Zr2VC2N (I4/mmm)

This crystal was modelled from Zr2TaC2N (I4/mmm; itself made from ZrC by substitution) by replacing Ta by V.

How was it computed?
Our DFT code relaxed the cell in r2SCAN, with our DFT code's soft PAW datasets, plane waves to 500 eV, Gaussian smearing of 0.1 eV. A copy was also relaxed with the hybrid HSE06 (our DFT code).

Computing times, on virtual CPUs of a shared AMD EPYC server
Method | k-points | One run
r2SCAN (our DFT code) | 11×11×11 | 93 s on 1 CPU
r2SCAN (our DFT code, second run) | 11×11×11 | 1.8 min on 1 CPU
HSE06 (our DFT code) | 9×9×9 | 73 s on 8 CPUs
PBEsol+DMFT (w2dynamics) | 14×14×14 | not given
One run is the wall time to compute the 6-atom cell from scratch, at fixed geometry with those k-points, plus any analysis of its bands, orbitals and charges, which differs between methods. DMFT's k-points and times are for primitive cells, which can have fewer atoms, and one run covers its bands and all the iterations of its loop.

A machine-learned potential finds that this structure, once disturbed, distorts and gains at least 24 meV per atom. r2SCAN tends to overstate a metal's moments. The formation energy's elemental references include diamond-cubic C. The plasma energy is the unscreened one, from the bands' slopes on the Fermi surface, which was sampled on a fine grid of its own, and not on the k-mesh. It is not the plasmon's energy, which is shifted by transitions between bands. Among metals that have been measured, Drude fits to optical data mostly come within 10% of such values for simple and noble metals. They are up to about 40% lower for transition metals and their compounds, and lower still for strongly correlated ones. The mean over directions is a root mean square. HSE06 tends to make a metal's bands too wide and its moments too large, so a GGA is often nearer to measurement. The spins were started parallel, and another order may lie lower.

Where are the atoms?
The crystal is tetragonal (I4/mmm). Its primitive cell in extended XYZ format, in Å:
6
Lattice="0 -3.2666 0 -3.2666 0 0 1.6333 -1.6333 -6.6734" pbc="T T T"
C 0 -3.267 -4.574
C -1.633 -1.633 -2.099
N 0 0 0
Zr 0 -3.267 -2.14
Zr -1.633 -1.633 -4.534
V -1.633 -1.633 0

What does the calculation predict?
Property | Method and value
Formation energy (eV/atom) | r2SCAN gives −1.034, HSE06 gives −1.025
Spin moment per atom (μB) | r2SCAN gives 0.23, HSE06 gives 0.20
Volume per atom (Å³) | r2SCAN gives 11.87, HSE06 gives 11.67
Drude plasma energy (mean over directions), in eV | r2SCAN gives 4.34

It has no band gap in r2SCAN. It has none in HSE06 either. LDA in the program VASP disagrees on the spin moment per atom, giving 0.03 μB. PBEsol in our DFT code disagrees on the spin moment per atom, giving 0.03 μB. The hybrid HISS in our DFT code has no result, as its electronic state failed the program's own checks. Dynamical mean-field theory (PBEsol+DMFT in w2dynamics; U = 5.8 eV and J = 0.64 eV on V d; a static U of 6 eV on N p) describes the paramagnet at 600 K. Such results depend on U and J, and some true Mott insulators stay metals. The paramagnet is a bad metal, in which d electrons of V scatter too strongly to form quasiparticles, so it has no mass enhancement. It has unscreened d moments of up to 1.3 μB.

What is known of its stability?
At 0 K, PBEsol in our DFT code finds it unstable, with imaginary vibration at the zone centre (down to 150i cm⁻¹).